Relaxed structures: In2Ga2SSe3

Biaxial strain was applied to In2Ga2SSe3 in the (0001) plane. Positive strain is tensile. The atoms and the rest of the lattice relaxed, so that the only stress is the imposed one.

In2Ga2SSe3 (P3m1), relaxed in r2SCAN+D3(BJ) (VASP):
{"group": "P3m1", "cell": {"a": 3.839, "c": 16.393}, "sites": [["Ga", "1c", "2/3", "1/3", 0.0796], ["Ga", "1c", "2/3", "1/3", 0.9309], ["In", "1b", "1/3", "2/3", 0.4126], ["In", "1b", "1/3", "2/3", 0.5819], ["S", "1a", 0, 0, 0.1372], ["Se", "1a", 0, 0, 0.8629], ["Se", "1c", "2/3", "1/3", 0.3295], ["Se", "1c", "2/3", "1/3", 0.6654]]}

In2Ga2SSe3 (P3m1), -2% biaxial strain in the (0001) plane, relaxed in r2SCAN+D3(BJ) (VASP):
{"group": "P3m1", "cell": {"a": 3.763, "c": 16.614}, "sites": [["Ga", "1c", "2/3", "1/3", 0.0776], ["Ga", "1c", "2/3", "1/3", 0.9311], ["In", "1b", "1/3", "2/3", 0.4147], ["In", "1b", "1/3", "2/3", 0.5815], ["S", "1a", 0, 0, 0.1369], ["Se", "1a", 0, 0, 0.8619], ["Se", "1c", "2/3", "1/3", 0.33], ["Se", "1c", "2/3", "1/3", 0.6663]]}

In2Ga2SSe3 (P3m1), -2% biaxial strain in the (0001) plane, relaxed in PBE+D3(BJ) (VASP):
{"group": "P3m1", "cell": {"a": 3.778, "c": 16.41}, "sites": [["Ga", "1c", "2/3", "1/3", 0.0791], ["Ga", "1c", "2/3", "1/3", 0.9298], ["In", "1b", "1/3", "2/3", 0.4135], ["In", "1b", "1/3", "2/3", 0.5827], ["S", "1a", 0, 0, 0.1401], ["Se", "1a", 0, 0, 0.8582], ["Se", "1c", "2/3", "1/3", 0.3266], ["Se", "1c", "2/3", "1/3", 0.6699]]}

In2Ga2SSe3 (P3m1), -1% biaxial strain in the (0001) plane, relaxed in r2SCAN+D3(BJ) (VASP):
{"group": "P3m1", "cell": {"a": 3.802, "c": 16.491}, "sites": [["Ga", "1c", "2/3", "1/3", 0.0791], ["Ga", "1c", "2/3", "1/3", 0.9313], ["In", "1b", "1/3", "2/3", 0.4132], ["In", "1b", "1/3", "2/3", 0.5814], ["S", "1a", 0, 0, 0.1375], ["Se", "1a", 0, 0, 0.8627], ["Se", "1c", "2/3", "1/3", 0.3293], ["Se", "1c", "2/3", "1/3", 0.6656]]}

In2Ga2SSe3 (P3m1), +1% biaxial strain in the (0001) plane, relaxed in r2SCAN+D3(BJ) (VASP):
{"group": "P3m1", "cell": {"a": 3.879, "c": 16.274}, "sites": [["Ga", "1c", "2/3", "1/3", 0.0799], ["Ga", "1c", "2/3", "1/3", 0.93], ["In", "1b", "1/3", "2/3", 0.4123], ["In", "1b", "1/3", "2/3", 0.583], ["S", "1a", 0, 0, 0.1367], ["Se", "1a", 0, 0, 0.8627], ["Se", "1c", "2/3", "1/3", 0.3299], ["Se", "1c", "2/3", "1/3", 0.6657]]}

In2Ga2SSe3 (P3m1), +1% biaxial strain in the (0001) plane, relaxed in PBE+D3(BJ) (VASP):
{"group": "P3m1", "cell": {"a": 3.893, "c": 16.076}, "sites": [["Ga", "1c", "2/3", "1/3", 0.0813], ["Ga", "1c", "2/3", "1/3", 0.9285], ["In", "1b", "1/3", "2/3", 0.4112], ["In", "1b", "1/3", "2/3", 0.5844], ["S", "1a", 0, 0, 0.1396], ["Se", "1a", 0, 0, 0.8589], ["Se", "1c", "2/3", "1/3", 0.3266], ["Se", "1c", "2/3", "1/3", 0.6694]]}

In2Ga2SSe3 (P3m1), +2% biaxial strain in the (0001) plane, relaxed in r2SCAN+D3(BJ) (VASP):
{"group": "P3m1", "cell": {"a": 3.917, "c": 16.149}, "sites": [["Ga", "1c", "2/3", "1/3", 0.081], ["Ga", "1c", "2/3", "1/3", 0.9297], ["In", "1b", "1/3", "2/3", 0.4112], ["In", "1b", "1/3", "2/3", 0.5834], ["S", "1a", 0, 0, 0.1368], ["Se", "1a", 0, 0, 0.863], ["Se", "1c", "2/3", "1/3", 0.3295], ["Se", "1c", "2/3", "1/3", 0.6654]]}

In2Ga2SSe3 (P3m1), +2% biaxial strain in the (0001) plane, relaxed in PBE+D3(BJ) (VASP):
{"group": "P3m1", "cell": {"a": 3.932, "c": 15.947}, "sites": [["Ga", "1c", "2/3", "1/3", 0.0821], ["Ga", "1c", "2/3", "1/3", 0.9279], ["In", "1b", "1/3", "2/3", 0.4105], ["In", "1b", "1/3", "2/3", 0.5852], ["S", "1a", 0, 0, 0.1394], ["Se", "1a", 0, 0, 0.8588], ["Se", "1c", "2/3", "1/3", 0.3266], ["Se", "1c", "2/3", "1/3", 0.6695]]}

In2Ga2SSe3 (P3m1), +2% biaxial strain in the (0001) plane, other dimensions held, relaxed in r2SCAN+D3(BJ) (VASP):
{"group": "P3m1", "cell": {"a": 3.917, "c": 16.388}, "sites": [["Ga", "1c", "2/3", "1/3", 0.0798], ["Ga", "1c", "2/3", "1/3", 0.9306], ["In", "1b", "1/3", "2/3", 0.4124], ["In", "1b", "1/3", "2/3", 0.5824], ["S", "1a", 0, 0, 0.1351], ["Se", "1a", 0, 0, 0.8646], ["Se", "1c", "2/3", "1/3", 0.3316], ["Se", "1c", "2/3", "1/3", 0.6634]]}

In2Ga2SSe3 (P3m1), +2% biaxial strain in the (0001) plane, other dimensions held, relaxed in PBE+D3(BJ) (VASP):
{"group": "P3m1", "cell": {"a": 3.932, "c": 16.191}, "sites": [["Ga", "1c", "2/3", "1/3", 0.0811], ["Ga", "1c", "2/3", "1/3", 0.9289], ["In", "1b", "1/3", "2/3", 0.4115], ["In", "1b", "1/3", "2/3", 0.584], ["S", "1a", 0, 0, 0.138], ["Se", "1a", 0, 0, 0.8606], ["Se", "1c", "2/3", "1/3", 0.3285], ["Se", "1c", "2/3", "1/3", 0.6674]]}
